Relaxed structures: ZrNi2Si2

In ZrNi2Si2, one Ni atom in 10 was replaced by In or Sn. All runs used one cell of 25 atoms, in which the atoms and the lattice relaxed.

In substituting for Ni in ZrNi2Si2 (I4/mmm), 1 in 10, relaxed in r2SCAN:
{"group": "I-4", "cell": {"a": 8.431, "c": 9.877}, "sites": [["In", "2c", 0, 0.5, 0.25], ["Ni", "2d", 0, 0.5, 0.75], ["Ni", "8g", 0.0982, 0.1988, 0.7466], ["Ni", "8g", 0.0986, 0.2021, 0.2527], ["Si", "4e", 0, 0, 0.3811], ["Si", "8g", 0.1011, 0.7018, 0.8734], ["Si", "8g", 0.1096, 0.7204, 0.1078], ["Zr", "2a", 0, 0, 0], ["Zr", "8g", 0.0964, 0.6991, 0.5055]]}

In substituting for Ni in ZrNi2Si2 (I4/mmm), 1 in 10, relaxed in PBEsol:
{"group": "I-4", "cell": {"a": 8.384, "c": 9.865}, "sites": [["In", "2c", 0, 0.5, 0.25], ["Ni", "2d", 0, 0.5, 0.75], ["Ni", "8g", 0.0983, 0.1988, 0.7461], ["Ni", "8g", 0.0987, 0.2019, 0.2526], ["Si", "4e", 0, 0, 0.3816], ["Si", "8g", 0.1006, 0.7016, 0.874], ["Si", "8g", 0.1098, 0.7206, 0.1077], ["Zr", "2a", 0, 0, 0], ["Zr", "8g", 0.0966, 0.6989, 0.5049]]}

In substituting for Ni in ZrNi2Si2 (I4/mmm), 1 in 10, relaxed in HSE06:
{"group": "I-4", "cell": {"a": 8.444, "c": 9.803}, "sites": [["In", "2c", 0, 0.5, 0.25], ["Ni", "2d", 0, 0.5, 0.75], ["Ni", "8g", 0.0977, 0.1989, 0.7468], ["Ni", "8g", 0.0978, 0.2039, 0.2527], ["Si", "4e", 0, 0, 0.38], ["Si", "8g", 0.1014, 0.702, 0.8719], ["Si", "8g", 0.11, 0.721, 0.1079], ["Zr", "2a", 0, 0, 0], ["Zr", "8g", 0.0964, 0.6996, 0.5062]]}

Sn substituting for Ni in ZrNi2Si2 (I4/mmm), 1 in 10, relaxed in r2SCAN:
{"group": "I-4", "cell": {"a": 8.43, "c": 9.889}, "sites": [["Ni", "2d", 0, 0.5, 0.75], ["Ni", "8g", 0.0975, 0.2044, 0.2526], ["Ni", "8g", 0.0979, 0.1986, 0.7468], ["Si", "4e", 0, 0, 0.381], ["Si", "8g", 0.1014, 0.7017, 0.8725], ["Si", "8g", 0.1109, 0.7223, 0.1066], ["Sn", "2c", 0, 0.5, 0.25], ["Zr", "2a", 0, 0, 0], ["Zr", "8g", 0.0958, 0.6988, 0.505]]}

Sn substituting for Ni in ZrNi2Si2 (I4/mmm), 1 in 10, relaxed in PBEsol:
{"group": "I-4", "cell": {"a": 8.383, "c": 9.879}, "sites": [["Ni", "2d", 0, 0.5, 0.75], ["Ni", "8g", 0.0976, 0.2041, 0.2526], ["Ni", "8g", 0.0981, 0.1986, 0.7462], ["Si", "4e", 0, 0, 0.3815], ["Si", "8g", 0.1008, 0.7016, 0.8731], ["Si", "8g", 0.1112, 0.7227, 0.1063], ["Sn", "2c", 0, 0.5, 0.25], ["Zr", "2a", 0, 0, 0], ["Zr", "8g", 0.0959, 0.6985, 0.5043]]}

Sn substituting for Ni in ZrNi2Si2 (I4/mmm), 1 in 10, relaxed in HSE06:
{"group": "I-4", "cell": {"a": 8.431, "c": 9.833}, "sites": [["Ni", "2d", 0, 0.5, 0.75], ["Ni", "8g", 0.0969, 0.2063, 0.2525], ["Ni", "8g", 0.0973, 0.1985, 0.7471], ["Si", "4e", 0, 0, 0.3801], ["Si", "8g", 0.1018, 0.7016, 0.8713], ["Si", "8g", 0.1112, 0.7228, 0.1066], ["Sn", "2c", 0, 0.5, 0.25], ["Zr", "2a", 0, 0, 0], ["Zr", "8g", 0.0959, 0.699, 0.5054]]}
